Relaxed structures: InGaP2

The Ga and In atoms of InGaP2 were arranged in different patterns on the sites that they share. All patterns used one cell of 16 atoms with 8 of these sites, and the atoms and the lattice relaxed.

InGaP2 (R3m), R3m order with 25% unlike pairs, relaxed in r2SCAN (VASP):
{"group": "R3m", "cell": {"a": 4.012, "c": 79.002}, "sites": [["Ga", "3a", 0, 0, 0.1249], ["Ga", "3a", 0, 0, 0.2475], ["Ga", "3a", 0, 0, 0.7524], ["Ga", "3a", 0, 0, 0.8749], ["In", "3a", 0, 0, 0.3773], ["In", "3a", 0, 0, 0.4998], ["In", "3a", 0, 0, 0.6224], ["In", "3a", 0, 0, 0.9999], ["P", "3a", 0, 0, 0.095], ["P", "3a", 0, 0, 0.2175], ["P", "3a", 0, 0, 0.3452], ["P", "3a", 0, 0, 0.4675], ["P", "3a", 0, 0, 0.5901], ["P", "3a", 0, 0, 0.7226], ["P", "3a", 0, 0, 0.8451], ["P", "3a", 0, 0, 0.9678]]}

InGaP2 (R3m), R3m order with 25% unlike pairs, relaxed in PBEsol (VASP):
{"group": "R3m", "cell": {"a": 3.998, "c": 78.716}, "sites": [["Ga", "3a", 0, 0, 0.125], ["Ga", "3a", 0, 0, 0.2476], ["Ga", "3a", 0, 0, 0.7525], ["Ga", "3a", 0, 0, 0.875], ["In", "3a", 0, 0, 0.0001], ["In", "3a", 0, 0, 0.3776], ["In", "3a", 0, 0, 0.5002], ["In", "3a", 0, 0, 0.6227], ["P", "3a", 0, 0, 0.0323], ["P", "3a", 0, 0, 0.1549], ["P", "3a", 0, 0, 0.2774], ["P", "3a", 0, 0, 0.41], ["P", "3a", 0, 0, 0.5325], ["P", "3a", 0, 0, 0.6548], ["P", "3a", 0, 0, 0.7825], ["P", "3a", 0, 0, 0.905]]}

InGaP2 (R3m), R3m order with 50% unlike pairs, relaxed in r2SCAN (VASP):
{"group": "R3m", "cell": {"a": 4.013, "c": 19.745}, "sites": [["Ga", "3a", 0, 0, 0.9897], ["In", "3a", 0, 0, 0.4893], ["P", "3a", 0, 0, 0.36], ["P", "3a", 0, 0, 0.8705]]}

InGaP2 (R3m), R3m order with 50% unlike pairs, relaxed in PBEsol (VASP):
{"group": "R3m", "cell": {"a": 3.999, "c": 19.673}, "sites": [["Ga", "3a", 0, 0, 0.9898], ["In", "3a", 0, 0, 0.4892], ["P", "3a", 0, 0, 0.36], ["P", "3a", 0, 0, 0.8705]]}

InGaP2 (R3m), R3m order with 38% unlike pairs, relaxed in r2SCAN (VASP):
{"group": "R3m", "cell": {"a": 4.013, "c": 79.004}, "sites": [["Ga", "3a", 0, 0, 0.0039], ["Ga", "3a", 0, 0, 0.1263], ["Ga", "3a", 0, 0, 0.7539], ["Ga", "3a", 0, 0, 0.8763], ["In", "3a", 0, 0, 0.2514], ["In", "3a", 0, 0, 0.3789], ["In", "3a", 0, 0, 0.5014], ["In", "3a", 0, 0, 0.6289], ["P", "3a", 0, 0, 0.0336], ["P", "3a", 0, 0, 0.1561], ["P", "3a", 0, 0, 0.2835], ["P", "3a", 0, 0, 0.4112], ["P", "3a", 0, 0, 0.5337], ["P", "3a", 0, 0, 0.6613], ["P", "3a", 0, 0, 0.7838], ["P", "3a", 0, 0, 0.9061]]}

InGaP2 (R3m), R3m order with 38% unlike pairs, relaxed in PBEsol (VASP):
{"group": "R3m", "cell": {"a": 3.999, "c": 78.705}, "sites": [["Ga", "3a", 0, 0, 0.0038], ["Ga", "3a", 0, 0, 0.1263], ["Ga", "3a", 0, 0, 0.7538], ["Ga", "3a", 0, 0, 0.8763], ["In", "3a", 0, 0, 0.2514], ["In", "3a", 0, 0, 0.3789], ["In", "3a", 0, 0, 0.5015], ["In", "3a", 0, 0, 0.6289], ["P", "3a", 0, 0, 0.0336], ["P", "3a", 0, 0, 0.1561], ["P", "3a", 0, 0, 0.2835], ["P", "3a", 0, 0, 0.4112], ["P", "3a", 0, 0, 0.5338], ["P", "3a", 0, 0, 0.6612], ["P", "3a", 0, 0, 0.7838], ["P", "3a", 0, 0, 0.9061]]}

InGaP2 (R3m), R3m order with 12% unlike pairs, relaxed in r2SCAN (VASP):
{"group": "R3m", "cell": {"a": 4.014, "c": 79.051}, "sites": [["Ga", "3a", 0, 0, 0.1261], ["Ga", "3a", 0, 0, 0.2437], ["Ga", "3a", 0, 0, 0.4986], ["Ga", "3a", 0, 0, 0.8711], ["In", "3a", 0, 0, 0.3736], ["In", "3a", 0, 0, 0.6186], ["In", "3a", 0, 0, 0.7511], ["In", "3a", 0, 0, 0.9961], ["P", "3a", 0, 0, 0.0963], ["P", "3a", 0, 0, 0.2137], ["P", "3a", 0, 0, 0.3415], ["P", "3a", 0, 0, 0.4687], ["P", "3a", 0, 0, 0.5863], ["P", "3a", 0, 0, 0.719], ["P", "3a", 0, 0, 0.8412], ["P", "3a", 0, 0, 0.964]]}

InGaP2 (R3m), R3m order with 12% unlike pairs, relaxed in PBEsol (VASP):
{"group": "R3m", "cell": {"a": 3.998, "c": 78.734}, "sites": [["Ga", "3a", 0, 0, 0.1261], ["Ga", "3a", 0, 0, 0.2437], ["Ga", "3a", 0, 0, 0.4986], ["Ga", "3a", 0, 0, 0.8712], ["In", "3a", 0, 0, 0.3736], ["In", "3a", 0, 0, 0.6186], ["In", "3a", 0, 0, 0.751], ["In", "3a", 0, 0, 0.9961], ["P", "3a", 0, 0, 0.0963], ["P", "3a", 0, 0, 0.2137], ["P", "3a", 0, 0, 0.3415], ["P", "3a", 0, 0, 0.4687], ["P", "3a", 0, 0, 0.5863], ["P", "3a", 0, 0, 0.7189], ["P", "3a", 0, 0, 0.8412], ["P", "3a", 0, 0, 0.964]]}
